Computed properties of Al6In2N (Fm-3m)

Al6In2N was derived from Sc6In2N (Fm-3m) by replacing Sc by Al.

Method
We optimised the atoms and lattice with plane-wave PBEsol in VASP, keeping the symmetry. For comparison we relaxed it with the machine-learned potential PET-OMat-S and TM (VASP).

Computing times, on virtual CPUs of a shared AMD EPYC server
Method | k-points | One run
PBEsol (VASP) | 6×6×6 | 49 s on 1 CPU
TM (VASP) | 6×6×6 | 7.6 min on 2 CPUs
HSE06 (VASP) | 6×6×6 | 6.9 min on 8 CPUs
PET-OMat-S | n/a | under 1 s on 1 CPU
One run is the wall time to compute the 9-atom cell from scratch, at fixed geometry with those k-points, plus any analysis of its bands, orbitals and charges, which differs between methods. HSE06 (VASP) takes its exact exchange from every second k-point along each axis.

A machine-learned potential finds that this structure, once disturbed, distorts and gains at least 178 meV per atom. PBEsol: This metal's shear constants change too much with the k-mesh or smearing to give. TM is Tao and Mo's meta-GGA, which comes from an expansion of the density matrix. The density of states is a broadened average over interpolated bands, and can be 20% or more from the value at the Fermi level itself.

Structure
The crystal is cubic (Fm-3m). Its primitive cell in POSCAR format:
Al6In2N
1.0
0 3.4518 4.8816
-2.9894 -1.7259 4.8816
2.9894 -1.7259 4.8816
N Al In
1 6 2
Direct
0 0 0
0.7521 0.2479 0.2479
0.2479 0.7521 0.7521
0.2479 0.7521 0.2479
0.7521 0.2479 0.7521
0.2479 0.2479 0.7521
0.7521 0.7521 0.2479
0.25 0.25 0.25
0.75 0.75 0.75

Properties
Property | PBEsol | PET-OMat-S | TM
Formation energy (eV/atom) | 0.065 | 0.143 | 0.103
Volume per atom (Å³) | 16.79 | 17.41 | 16.35
Bulk modulus (GPa) | 66 | n/a | n/a
Density of states at E_F (states/eV per atom) | 0.29 | n/a | 0.30

It has no band gap in PBEsol, and the states at the Fermi level are mainly Al s, In p and Al p. It has none in HSE06 either. With 8×8×8 k-points in place of 6×6×6, PBEsol gives a density of states at E_F of 0.33 states/eV per atom.

Stability
At 0 K, PET-OMat-S finds it unstable, with imaginary vibration at the zone centre (down to 111i cm⁻¹). In PBEsol it is unstable against its elements.